Relaxed structures: NbMoS3Se

In a sheet of NbMoS3Se, one Se atom in 6 was replaced by As or Br. All runs used one cell of 36 atoms, in which the atoms and the in-plane lattice relaxed.

A sheet of NbMoS3Se, relaxed in r2SCAN:
36
Lattice="5.7406 9.9452 0 -11.4824 -0.0006 0 0 0 16.2869" pbc="T T F"
S -9.597 -0.001 6.54
S -3.856 0 6.54
S -6.662 1.657 6.52
S -0.921 1.657 6.52
S -3.856 3.315 6.54
S 1.885 3.315 6.54
S -6.662 4.972 6.52
S -0.921 4.972 6.52
S -3.856 6.63 6.54
S 1.885 6.63 6.54
S -6.662 8.287 6.52
S -0.921 8.287 6.52
Mo -5.744 0 8.044
Mo -0.003 0 8.044
Nb -8.616 1.657 8.036
Nb -2.875 1.657 8.036
Mo -5.745 3.315 8.044
Mo -0.003 3.315 8.044
Nb -2.875 4.972 8.036
Nb 2.866 4.973 8.036
Mo -5.745 6.63 8.044
Mo -0.004 6.63 8.044
Nb -2.876 8.287 8.036
Nb 2.866 8.288 8.036
S -6.672 1.657 9.554
S -0.93 1.657 9.554
S -6.672 4.972 9.554
S -0.931 4.972 9.554
S -6.672 8.287 9.554
S -0.931 8.287 9.554
Se -9.595 -0.001 9.76
Se -3.854 0 9.76
Se -3.854 3.315 9.76
Se 1.887 3.315 9.76
Se -3.855 6.63 9.76
Se 1.887 6.63 9.76

As substituting for Se in a sheet of NbMoS3Se, 1 in 6, relaxed in r2SCAN:
36
Lattice="5.7436 9.8788 0 -11.4883 -0.0006 0 0 0 16.2869" pbc="T T F"
S -9.609 -0.001 6.424
S -0.929 1.639 6.51
S -6.649 1.691 6.482
S -3.85 3.335 6.539
S 1.894 6.544 6.539
S -6.674 8.239 6.51
S -0.906 8.187 6.482
S -3.855 0 6.553
S 1.889 3.271 6.554
S -6.666 4.935 6.556
S -0.922 4.943 6.556
S -3.855 6.608 6.554
Mo -11.44 -0.001 8.026
Mo -5.797 0 8.017
Nb -8.587 1.537 7.975
Nb -2.885 1.691 8.033
Nb 2.859 8.188 8.033
Nb -2.843 8.341 7.975
Mo -5.726 3.291 8.057
Mo -0.023 3.257 8.053
Nb -8.625 4.914 8.071
Nb -2.881 4.964 8.071
Mo -5.767 6.621 8.053
Mo 0.018 6.587 8.057
S -6.685 1.631 9.545
S -0.942 8.247 9.545
S -0.941 1.612 9.555
S -6.662 4.938 9.57
S -0.918 4.94 9.57
S 4.803 8.267 9.555
Se -3.888 0 9.727
Se -9.602 3.194 9.756
Se -3.854 3.306 9.794
Se 1.89 6.572 9.794
Se -3.858 6.683 9.756
As -9.637 -0.001 9.879

As substituting for Se in a sheet of NbMoS3Se, 1 in 6, relaxed in PBEsol:
36
Lattice="5.666 9.6527 0 -11.3331 -0.0006 0 0 0 16.2869" pbc="T T F"
S -9.478 -0.001 6.385
S -3.796 0 6.524
S -0.923 1.612 6.489
S -6.552 1.651 6.46
S -9.471 3.17 6.511
S -3.804 6.482 6.511
S -6.589 8.04 6.489
S -0.886 8.001 6.46
S -3.797 3.294 6.557
S -6.6 4.843 6.562
S -0.934 4.809 6.562
S 1.869 6.358 6.557
Mo -11.302 -0.001 7.989
Mo -5.69 0 8.006
Nb -8.448 1.501 7.958
Nb -2.843 1.642 8.029
Nb 2.823 8.011 8.029
Nb -2.782 8.151 7.958
Mo -5.664 3.234 8.064
Mo 0.009 3.17 8.054
Nb -8.519 4.728 8.092
Nb -2.852 4.924 8.092
Mo 0.002 6.418 8.064
Mo -5.657 6.482 8.054
S -6.592 1.578 9.548
S -0.926 8.074 9.548
S -0.926 1.567 9.552
S -6.574 4.845 9.587
S -0.907 4.807 9.587
S 4.741 8.086 9.552
Se -3.831 0 9.741
Se -9.476 3.033 9.816
Se -3.809 3.251 9.793
Se 1.857 6.401 9.793
Se -3.81 6.619 9.816
As -9.534 -0.001 9.942

Br substituting for Se in a sheet of NbMoS3Se, 1 in 6, relaxed in r2SCAN:
36
Lattice="5.7422 9.9409 0 -11.4856 -0.0006 0 0 0 16.2869" pbc="T T F"
S -3.882 0 6.525
S -0.925 1.641 6.52
S -6.677 1.669 6.513
S -9.578 3.296 6.53
S -3.858 3.315 6.539
S -0.914 4.948 6.514
S -6.656 4.992 6.514
S -3.836 6.643 6.53
S 1.885 6.625 6.539
S -6.668 8.299 6.52
S -0.935 8.271 6.513
S -9.595 -0.001 6.612
Mo -5.769 0 8.036
Nb -2.89 1.64 8.028
Nb -8.588 1.68 8.046
Mo -5.754 3.327 8.038
Mo 0.015 3.291 8.034
Nb -8.611 4.96 8.026
Nb -2.869 4.98 8.026
Mo -5.728 6.649 8.034
Mo -0.012 6.613 8.038
Nb -2.846 8.26 8.046
Nb 2.853 8.301 8.028
Mo -0.035 0 8.059
S -0.925 4.949 9.542
S -6.668 4.991 9.542
S -6.663 1.668 9.557
S -0.953 1.664 9.551
S -6.696 8.277 9.551
S -0.921 8.272 9.557
Se -3.858 3.316 9.741
Se 1.885 6.624 9.741
Se -3.878 0 9.756
Se 1.897 3.323 9.761
Se -3.845 6.617 9.761
Br -9.594 -0.001 9.863

Br substituting for Se in a sheet of NbMoS3Se, 1 in 6, relaxed in PBEsol:
36
Lattice="5.6579 9.798 0 -11.3168 -0.0006 0 0 0 16.2869" pbc="T T F"
S -3.822 0 6.517
S -6.579 1.642 6.509
S -0.909 1.615 6.514
S -3.805 3.268 6.529
S 1.874 3.251 6.524
S -6.559 4.918 6.507
S -0.901 4.88 6.507
S -3.784 6.546 6.524
S 1.853 6.529 6.529
S -6.568 8.183 6.514
S -0.921 8.155 6.509
S -9.453 -0.001 6.589
Mo -5.68 0 8.037
Nb -2.843 1.622 8.027
Nb -8.465 1.655 8.048
Mo 0.009 3.244 8.036
Mo -5.67 3.28 8.039
Nb -8.48 4.892 8.026
Nb -2.822 4.905 8.026
Mo -0.012 6.518 8.039
Mo -5.65 6.553 8.036
Nb -2.807 8.142 8.048
Nb 2.815 8.176 8.027
Mo -0.028 0 8.059
S -6.561 1.643 9.567
S -0.938 1.638 9.561
S -6.569 4.918 9.553
S -0.911 4.879 9.553
S -6.596 8.159 9.561
S -0.903 8.155 9.567
Br -9.454 -0.001 9.84
Se -3.819 0 9.763
Se -3.803 3.268 9.751
Se 1.865 3.279 9.769
Se -3.794 6.518 9.769
Se 1.855 6.529 9.751
